Computed properties of Fe2RuNi (R-3m)

This crystal was modelled from Fe2CoNi (R-3m; itself made from Ni by substitution) by replacing Co by Ru.

PBEsol: plane-wave DFT (VASP), gave the structure
SevenNet-0: machine-learned potential, relaxed for itself

Computing times, on virtual CPUs of a shared server
Method | k-points | One run
PBEsol (VASP) | 18×18×18 | 3.6 min on 12 CPUs
SevenNet-0 | n/a | 1.4 s on 1 CPU
One run is the wall time to compute the 4-atom cell from scratch, at fixed geometry with those k-points, plus any analysis of its bands, orbitals and charges, which differs between methods.

The density of states is a broadened average over interpolated bands, and can be 20% or more from the value at the Fermi level itself. The Fermi velocity is from interpolated bands, which at times puts it 10 to 20% too low. Bulk Fe2RuNi was computed with parallel spins. At its relaxed geometry under PBEsol, one antiparallel start ends about 35 meV per magnetic atom higher, and no other order was tried.

The crystal is trigonal (R-3m). Its primitive cell in extended XYZ format, in Å:
4
Lattice="1.2788 2.215 0 -1.2788 2.215 0 0 -1.4767 8.1817" pbc="T T T"
Fe 0 2.953 2.104
Fe 0 0 6.078
Ru 0 0 0
Ni 0 1.477 4.091

At 0 K, SevenNet-0 finds no imaginary vibration in a supercell of 64 atoms. In PBEsol it is unstable against its elements.

Property | PBEsol | SevenNet-0
Formation energy (eV/atom) | 0.136 | 0.057
Spin moment per atom (μB) | 1.19 | n/a
Volume per atom (Å³) | 11.59 | 11.75
Bulk modulus (GPa) | n/a | 177
Density of states at E_F (states/eV per atom) | 1.17 | n/a
Mean Fermi velocity (10⁵ m/s) | 2.9 | n/a

It has no band gap in PBEsol, and the states at the Fermi level are mainly Fe d and Ni d.